Relaxed structures: As2Sb2Te3

In As2Sb2Te3, a fraction x of the Te atoms was replaced by Se. Every composition used one cell of 14 atoms with 6 of these sites, and the atoms and the lattice relaxed.

As2Sb2Te3 (C2/m), relaxed in rVV10 (our DFT code):
{"group": "C2/m", "cell": {"a": 7.334, "b": 4.243, "c": 13.911, "beta": 100.24}, "sites": [["As", "4i", 0.1519, 0, 0.4561], ["Sb", "4i", 0.2187, 0.5, 0.1529], ["Te", "2a", 0, 0, 0], ["Te", "4i", 0.0707, 0.5, 0.7163]]}

As2Sb2Te3 (C2/m), relaxed in r2SCAN+rVV10 (VASP):
{"group": "C2/m", "cell": {"a": 7.179, "b": 4.143, "c": 13.702, "beta": 100.1}, "sites": [["As", "4i", 0.1521, 0, 0.4563], ["Sb", "4i", 0.2185, 0.5, 0.1525], ["Te", "2a", 0, 0, 0], ["Te", "4i", 0.0708, 0.5, 0.7159]]}

As2Sb2Te2Se (P21/m), relaxed in r2SCAN+rVV10 (VASP):
{"group": "P2_1/m", "cell": {"a": 7.032, "b": 4.082, "c": 13.766, "beta": 100.12}, "sites": [["As", "2e", 0.0974, 0.25, 0.5443], ["As", "2e", 0.4005, 0.25, 0.4551], ["Sb", "2e", 0.0261, 0.75, 0.8529], ["Sb", "2e", 0.4631, 0.75, 0.1618], ["Se", "2e", 0.1727, 0.75, 0.268], ["Te", "2e", 0.2531, 0.25, 0.9969], ["Te", "2e", 0.3151, 0.75, 0.7127]]}

As4Sb4TeSe5 (P2/m), relaxed in r2SCAN+rVV10 (VASP):
{"group": "P2/m", "cell": {"a": 6.854, "b": 3.979, "c": 13.557, "beta": 100.04}, "sites": [["As", "2m", 0.152, 0, 0.4543], ["As", "2n", 0.3506, 0.5, 0.5475], ["Sb", "2m", 0.2752, 0, 0.8443], ["Sb", "2n", 0.2071, 0.5, 0.1462], ["Se", "1a", 0, 0, 0], ["Se", "2m", 0.4195, 0, 0.2634], ["Se", "2n", 0.073, 0.5, 0.7247], ["Te", "1e", 0.5, 0.5, 0]]}

As2Sb2Se3 (C2/m), relaxed in rVV10 (our DFT code):
{"group": "C2/m", "cell": {"a": 6.988, "b": 4.049, "c": 13.432, "beta": 100.15}, "sites": [["As", "4i", 0.1505, 0, 0.452], ["Sb", "4i", 0.2165, 0.5, 0.1471], ["Se", "2a", 0, 0, 0], ["Se", "4i", 0.0761, 0.5, 0.7313]]}

As2Sb2Se3 (C2/m), relaxed in r2SCAN+rVV10 (VASP):
{"group": "C2/m", "cell": {"a": 6.816, "b": 3.944, "c": 13.489, "beta": 99.83}, "sites": [["As", "4i", 0.1508, 0, 0.4528], ["Sb", "4i", 0.2152, 0.5, 0.1438], ["Se", "2a", 0, 0, 0], ["Se", "4i", 0.078, 0.5, 0.7364]]}
